Relaxed structures: ZrTi6N7

Hydrostatic pressure was applied to ZrTi6N7. The atoms and the lattice relaxed at each pressure.

ZrTi6N7 (R-3m), relaxed in r2SCAN+rVV10 (VASP):
{"group": "R-3m", "cell": {"a": 3.03, "c": 52.019}, "sites": [["N", "3a", 0, 0, 0], ["N", "6c", 0, 0, 0.1395], ["N", "6c", 0, 0, 0.2867], ["N", "6c", 0, 0, 0.4265], ["Ti", "6c", 0, 0, 0.0699], ["Ti", "6c", 0, 0, 0.2167], ["Ti", "6c", 0, 0, 0.3567], ["Zr", "3b", 0, 0, 0.5]]}

ZrTi6N7 (R-3m), at 5 GPa, relaxed in PBE (VASP):
{"group": "R-3m", "cell": {"a": 3.024, "c": 51.88}, "sites": [["N", "3a", 0, 0, 0], ["N", "6c", 0, 0, 0.1394], ["N", "6c", 0, 0, 0.2868], ["N", "6c", 0, 0, 0.4265], ["Ti", "6c", 0, 0, 0.0699], ["Ti", "6c", 0, 0, 0.2167], ["Ti", "6c", 0, 0, 0.3567], ["Zr", "3b", 0, 0, 0.5]]}

ZrTi6N7 (R-3m), at 10 GPa, relaxed in PBE (VASP):
{"group": "R-3m", "cell": {"a": 3.007, "c": 51.602}, "sites": [["N", "3a", 0, 0, 0], ["N", "6c", 0, 0, 0.1394], ["N", "6c", 0, 0, 0.2868], ["N", "6c", 0, 0, 0.4265], ["Ti", "6c", 0, 0, 0.0699], ["Ti", "6c", 0, 0, 0.2168], ["Ti", "6c", 0, 0, 0.3567], ["Zr", "3b", 0, 0, 0.5]]}

ZrTi6N7 (R-3m), at 20 GPa, relaxed in PBE (VASP):
{"group": "R-3m", "cell": {"a": 2.976, "c": 51.099}, "sites": [["N", "3a", 0, 0, 0], ["N", "6c", 0, 0, 0.1393], ["N", "6c", 0, 0, 0.2868], ["N", "6c", 0, 0, 0.4264], ["Ti", "6c", 0, 0, 0.0698], ["Ti", "6c", 0, 0, 0.2168], ["Ti", "6c", 0, 0, 0.3566], ["Zr", "3b", 0, 0, 0.5]]}

ZrTi6N7 (R-3m), at 20 GPa, relaxed in r2SCAN+rVV10 (VASP):
{"group": "R-3m", "cell": {"a": 2.969, "c": 51.016}, "sites": [["N", "3a", 0, 0, 0], ["N", "6c", 0, 0, 0.1392], ["N", "6c", 0, 0, 0.2868], ["N", "6c", 0, 0, 0.4264], ["Ti", "6c", 0, 0, 0.0698], ["Ti", "6c", 0, 0, 0.2168], ["Ti", "6c", 0, 0, 0.3567], ["Zr", "3b", 0, 0, 0.5]]}
